Relaxed structures: Au2SnSe3

In Au2SnSe3, every Se atom was replaced by S or Te. Each began in the structure of Au2SnSe3, and the atoms and the lattice relaxed within its symmetry.

Au2SnS3 (Imm2), held on the lattice of Au2SnSe3, relaxed in PBEsol (VASP) (doubtful: the cells may differ in a second way, such as a distortion that only some of them made, so their differences needn't come from the stated change):
{"group": "Imm2", "cell": {"a": 4.362, "b": 12.483, "c": 5.856}, "sites": [["Au", "4d", 0, 0.128, 0.3263], ["S", "2a", 0, 0, 0.9621], ["S", "4d", 0, 0.3408, 0.9651], ["Sn", "2b", 0, 0.5, 0.217]]}
